Relaxed structures: Ti3Ta2Cu5

In Ti3Ta2Cu5, every Ta atom was replaced by Nb or Mo. Each began in the structure of Ti3Ta2Cu5, and the atoms and the lattice relaxed within its symmetry.

Ti3Ta2Cu5 (P3m1), unstable to distortion according to a learned potential, relaxed in PBEsol (Quantum ESPRESSO):
{"group": "P3m1", "cell": {"a": 2.736, "c": 22.221}, "sites": [["Cu", "1b", "1/3", "2/3", 0.0618], ["Cu", "1b", "1/3", "2/3", 0.2362], ["Cu", "1b", "1/3", "2/3", 0.4318], ["Cu", "1c", "2/3", "1/3", 0.1484], ["Cu", "1c", "2/3", "1/3", 0.974], ["Ta", "1b", "1/3", "2/3", 0.6446], ["Ta", "1c", "2/3", "1/3", 0.7625], ["Ti", "1b", "1/3", "2/3", 0.8766], ["Ti", "1c", "2/3", "1/3", 0.333], ["Ti", "1c", "2/3", "1/3", 0.5311]]}

Ti3Nb2Cu5 (P3m1), unstable to distortion according to a learned potential, relaxed in PBEsol (Quantum ESPRESSO):
{"group": "P3m1", "cell": {"a": 2.716, "c": 22.455}, "sites": [["Cu", "1b", "1/3", "2/3", 0.0621], ["Cu", "1b", "1/3", "2/3", 0.2363], ["Cu", "1b", "1/3", "2/3", 0.4314], ["Cu", "1c", "2/3", "1/3", 0.1485], ["Cu", "1c", "2/3", "1/3", 0.9744], ["Nb", "1b", "1/3", "2/3", 0.6442], ["Nb", "1c", "2/3", "1/3", 0.7627], ["Ti", "1b", "1/3", "2/3", 0.8773], ["Ti", "1c", "2/3", "1/3", 0.3329], ["Ti", "1c", "2/3", "1/3", 0.5301]]}

Ti3Mo2Cu5 (P3m1), unstable to distortion according to a learned potential, relaxed in PBEsol (Quantum ESPRESSO):
{"group": "P3m1", "cell": {"a": 2.669, "c": 22.268}, "sites": [["Cu", "1b", "1/3", "2/3", 0.0588], ["Cu", "1b", "1/3", "2/3", 0.2371], ["Cu", "1b", "1/3", "2/3", 0.4363], ["Cu", "1c", "2/3", "1/3", 0.1473], ["Cu", "1c", "2/3", "1/3", 0.9694], ["Mo", "1b", "1/3", "2/3", 0.6483], ["Mo", "1c", "2/3", "1/3", 0.7592], ["Ti", "1b", "1/3", "2/3", 0.8706], ["Ti", "1c", "2/3", "1/3", 0.3358], ["Ti", "1c", "2/3", "1/3", 0.537]]}
